Relaxed structures: GaAlNAs

One point defect at a time was put into GaAlNAs: N vacancy (1-fold site); Ga vacancy (4-fold site); As vacancy (next to 1 Al and 3 Ga). The perfect cell has 32 atoms. Its lattice was held, and the atoms relaxed.

A neutral As vacancy (next to 1 Al and 3 Ga) in GaAlNAs (P3m1), 32-atom cell, relaxed in PBE (VASP):
{"group": "P3m1", "cell": {"a": 7.209, "c": 12.016}, "sites": [["Al", "1a", 0, 0, 0.4635], ["Al", "1a", 0, 0, 0.9968], ["Al", "3d", 0.0024, 0.5012, 0.0007], ["Al", "3d", 0.0051, 0.5026, 0.4969], ["As", "1c", "2/3", "1/3", 0.5895], ["As", "3d", 0.0125, 0.5062, 0.2919], ["As", "3d", 0.157, 0.314, 0.5869], ["Ga", "1c", "2/3", "1/3", 0.2066], ["Ga", "1c", "2/3", "1/3", 0.7999], ["Ga", "3d", 0.136, 0.2721, 0.2034], ["Ga", "3d", 0.1662, 0.3325, 0.7988], ["N", "1a", 0, 0, 0.8394], ["N", "1c", "2/3", "1/3", 0.0406], ["N", "3d", 0.1662, 0.3324, 0.0358], ["N", "3d", 0.5007, 0.0014, 0.8422]]}
